Relaxed structures: LaTaO4

Films of LaTaO4 with (001) faces were cut to different thicknesses. Each has the bulk's composition, and bare surfaces. The in-plane lattice was held at the bulk's, and all atoms relaxed.

The (001) surface of LaTaO4 (P21/c), 3.8 Å film, relaxed in PBEsol (GPAW):
12
Lattice="7.6302 0 0 0 5.5367 0 0 0 16.0071" pbc="T T F"
O 1.283 4.781 6.364
La 2.625 1.191 7.039
O 4.767 2.584 7.203
O 4.602 0.073 7.452
O 0.004 2.291 7.461
Ta 6.026 1.357 8.007
Ta 0.861 4.126 8
O 6.882 5.06 8.546
O 2.285 2.841 8.555
O 2.12 5.352 8.804
La 4.262 3.96 8.968
O 5.604 2.013 9.643

The (001) surface of LaTaO4 (P21/c), 7.6 Å film, relaxed in PBEsol (GPAW):
24
Lattice="7.6302 0 0 0 5.5367 0 0 0 19.8281" pbc="T T F"
O 1.468 4.688 6.448
La 2.651 1.211 6.95
O 4.82 2.633 7.123
O 4.569 0.128 7.428
O 0.087 2.281 7.432
Ta 6.027 1.398 7.876
Ta 0.883 4.09 8.085
O 6.895 5.116 8.291
O 2.389 2.8 8.606
O 2.083 5.46 8.866
La 4.346 4.046 9.102
O 5.721 1.968 9.598
O 0.422 3.569 10.23
La 1.797 1.491 10.726
O 4.06 0.077 10.962
O 3.754 2.737 11.222
O 6.878 0.42 11.537
Ta 5.26 1.447 11.743
Ta 0.116 4.139 11.952
O 6.056 3.256 12.396
O 1.574 5.408 12.4
O 1.323 2.904 12.705
La 3.492 4.326 12.878
O 4.675 0.848 13.38

The (001) surface of LaTaO4 (P21/c), 11.5 Å film, relaxed in PBEsol (GPAW):
36
Lattice="7.6302 0 0 0 5.5367 0 0 0 23.6491" pbc="T T F"
O 1.466 4.687 6.459
La 2.673 1.19 6.921
O 4.838 2.617 7.094
O 4.599 0.108 7.4
O 0.108 2.275 7.43
Ta 6.046 1.386 7.843
Ta 0.901 4.084 8.109
O 6.916 5.118 8.301
O 2.41 2.781 8.583
O 2.138 5.455 8.842
La 4.358 4.033 9.098
O 5.747 1.976 9.566
O 0.514 3.662 10.267
La 1.767 1.49 10.651
O 4.152 0.039 10.937
O 3.725 2.663 11.203
O 6.987 0.492 11.473
Ta 5.286 1.441 11.618
Ta 0.114 4.209 12.031
O 6.043 3.26 12.176
O 1.674 5.431 12.446
O 1.247 2.808 12.712
La 3.633 4.258 12.998
O 4.886 0.894 13.382
O 7.283 4.744 14.083
La 1.042 1.265 14.551
O 3.261 2.687 14.807
O 2.99 0.012 15.066
O 6.114 2.35 15.348
Ta 4.499 1.316 15.54
Ta 6.983 4.155 15.807
O 0.801 2.877 16.249
O 5.292 5.044 16.219
O 0.561 5.385 16.555
La 2.726 3.959 16.728
O 3.933 1.919 17.19
